Relaxed structures: Y3PdAg2

In Y3PdAg2, a fraction x of the Pd atoms was replaced by Pt. Every composition used one cell of 12 atoms with 2 of these sites, and the atoms and the lattice relaxed.

Y3PdAg2 (P4/mmm), relaxed in BEEF-vdW (VASP):
{"group": "P4/mmm", "cell": {"a": 3.599, "c": 10.968}, "sites": [["Ag", "2h", 0.5, 0.5, 0.1697], ["Pd", "1d", 0.5, 0.5, 0.5], ["Y", "1a", 0, 0, 0], ["Y", "2g", 0, 0, 0.3432]]}

Y3PdAg2 (P4/mmm), relaxed in HISS (our DFT code):
{"group": "P4/mmm", "cell": {"a": 3.584, "c": 10.938}, "sites": [["Ag", "2h", 0.5, 0.5, 0.1699], ["Pd", "1d", 0.5, 0.5, 0.5], ["Y", "1a", 0, 0, 0], ["Y", "2g", 0, 0, 0.3433]]}

Y3PdAg2 (P4/mmm), relaxed in HSE06 (our DFT code):
{"group": "P4/mmm", "cell": {"a": 3.578, "c": 10.921}, "sites": [["Ag", "2h", 0.5, 0.5, 0.1697], ["Pd", "1d", 0.5, 0.5, 0.5], ["Y", "1a", 0, 0, 0], ["Y", "2g", 0, 0, 0.3434]]}

Y6PdPtAg4 (I4/mmm), relaxed in PBEsol (our DFT code):
{"group": "I4/mmm", "cell": {"a": 4.98, "c": 21.453}, "sites": [["Ag", "4e", 0, 0, 0.1647], ["Ag", "4e", 0, 0, 0.3343], ["Pd", "2a", 0, 0, 0], ["Pt", "2b", 0, 0, 0.5], ["Y", "4d", 0, 0.5, 0.25], ["Y", "8g", 0, 0.5, 0.078]]}

Y6PdPtAg4 (I4/mmm), relaxed in BEEF-vdW (VASP):
{"group": "I4/mmm", "cell": {"a": 5.08, "c": 21.932}, "sites": [["Ag", "4e", 0, 0, 0.1646], ["Ag", "4e", 0, 0, 0.3344], ["Pd", "2a", 0, 0, 0], ["Pt", "2b", 0, 0, 0.5], ["Y", "4d", 0, 0.5, 0.25], ["Y", "8g", 0, 0.5, 0.0776]]}

Y6PdPtAg4 (I4/mmm), relaxed in r2SCAN+SOC (our DFT code):
{"group": "I4/mmm", "cell": {"a": 5.035, "c": 21.667}, "sites": [["Ag", "4e", 0, 0, 0.1644], ["Ag", "4e", 0, 0, 0.3342], ["Pd", "2a", 0, 0, 0], ["Pt", "2b", 0, 0, 0.5], ["Y", "4d", 0, 0.5, 0.25], ["Y", "8g", 0, 0.5, 0.0779]]}

Y6PdPtAg4 (I4/mmm), relaxed in HISS (our DFT code):
{"group": "I4/mmm", "cell": {"a": 5.057, "c": 21.858}, "sites": [["Ag", "4e", 0, 0, 0.1642], ["Ag", "4e", 0, 0, 0.3348], ["Pd", "2a", 0, 0, 0], ["Pt", "2b", 0, 0, 0.5], ["Y", "4d", 0, 0.5, 0.25], ["Y", "8g", 0, 0.5, 0.0774]]}

Y6PdPtAg4 (I4/mmm), relaxed in HSE06 (our DFT code):
{"group": "I4/mmm", "cell": {"a": 5.049, "c": 21.84}, "sites": [["Ag", "4e", 0, 0, 0.1645], ["Ag", "4e", 0, 0, 0.3346], ["Pd", "2a", 0, 0, 0], ["Pt", "2b", 0, 0, 0.5], ["Y", "4d", 0, 0.5, 0.25], ["Y", "8g", 0, 0.5, 0.0775]]}

Y3PtAg2 (P4/mmm), relaxed in r2SCAN (our DFT code):
{"group": "P4/mmm", "cell": {"a": 3.558, "c": 10.842}, "sites": [["Ag", "2h", 0.5, 0.5, 0.1694], ["Pt", "1d", 0.5, 0.5, 0.5], ["Y", "1a", 0, 0, 0], ["Y", "2g", 0, 0, 0.3454]]}

Y3PtAg2 (P4/mmm), relaxed in BEEF-vdW (VASP):
{"group": "P4/mmm", "cell": {"a": 3.589, "c": 10.957}, "sites": [["Ag", "2h", 0.5, 0.5, 0.1697], ["Pt", "1d", 0.5, 0.5, 0.5], ["Y", "1a", 0, 0, 0], ["Y", "2g", 0, 0, 0.346]]}

Y3PtAg2 (P4/mmm), relaxed in r2SCAN+SOC (our DFT code):
{"group": "P4/mmm", "cell": {"a": 3.557, "c": 10.829}, "sites": [["Ag", "2h", 0.5, 0.5, 0.1697], ["Pt", "1d", 0.5, 0.5, 0.5], ["Y", "1a", 0, 0, 0], ["Y", "2g", 0, 0, 0.3457]]}

Y3PtAg2 (P4/mmm), relaxed in HISS (our DFT code):
{"group": "P4/mmm", "cell": {"a": 3.57, "c": 10.927}, "sites": [["Ag", "2h", 0.5, 0.5, 0.1709], ["Pt", "1d", 0.5, 0.5, 0.5], ["Y", "1a", 0, 0, 0], ["Y", "2g", 0, 0, 0.3469]]}
